Crystal record: Cu2In2SeSTe2 (C2)

Cu2In2SeSTe2 was built from CuAlSTe (I212121) by replacing 50% of the S by Se in an ordered pattern, then replacing Al by In.

The geometry is from r2SCAN (our DFT code, 500 eV cutoff) under symmetry constraints. Values from the hybrid HSE06 (our DFT code) and PBEsol (our DFT code) follow a separate relaxation.

Computing times, on virtual CPUs of a shared AMD EPYC server
Method | k-points | One run
r2SCAN (our DFT code) | 6×6×6 | 2.9 min on 1 CPU
PBEsol (our DFT code) | 6×6×6 | 1.8 min on 1 CPU
mTASK (VASP) | 6×6×6 | not given
HSE06 (our DFT code) | 3×3×3 | 1.8 min on 1 CPU
One run is the wall time to compute the 8-atom cell from scratch, at fixed geometry with those k-points, plus any analysis of its bands, orbitals and charges, which differs between methods. Semilocal runs correct the energies, forces and stresses of HSE06 (our DFT code) for a coarse k-mesh, and a single run's time leaves them out.

Spin-orbit coupling is left out of the properties listed below, though the crystal holds Te. The formation energy's elemental references include the S8 molecule. The HSE06 k-mesh is coarse, which can put its gap about 0.05 eV off.

The crystal is monoclinic (C2). Its primitive cell in POSCAR format:
Cu2In2SeSTe2
1.0
-2.971 -6.656 0.0097
2.971 -3.969 5.3546
-2.971 6.656 -0.0097
In Se S Cu Te
2 1 1 2 2
Direct
0.3759 0.6211 0.763
0.1419 0.8789 0.2548
0.9761 0.25 0.2261
0.5213 0.75 0.2713
0.8457 0.09 0.7228
0.6328 0.41 0.2556
0.7535 0.4599 0.7128
0.2529 0.0401 0.7936

In has 1 S at 2.55, 1 Se at 2.66 and 2 Te at 2.78 Å; Cu has 1 S at 2.29, 1 Se at 2.47 and 2 Te at 2.59 to 2.60 Å.

Property | Method and value
Band gap (eV) | r2SCAN gives 0.21, HSE06 gives 0.90, PBEsol gives 0.04
Formation energy (eV/atom) | r2SCAN gives −0.455, HSE06 gives −0.493, PBEsol gives −0.313
Volume per atom (Å³) | r2SCAN gives 26.44, HSE06 gives 26.74, PBEsol gives 25.81
Bulk modulus (GPa) | PBEsol gives 59
Harmonic-mean electron mass (m_e) | HSE06 gives 0.098
Harmonic-mean hole mass (m_e) | HSE06 gives 0.28

The r2SCAN gap is so narrow that the bands may be crossed or inverted.

At 0 K, r2SCAN finds no imaginary vibration at the zone centre.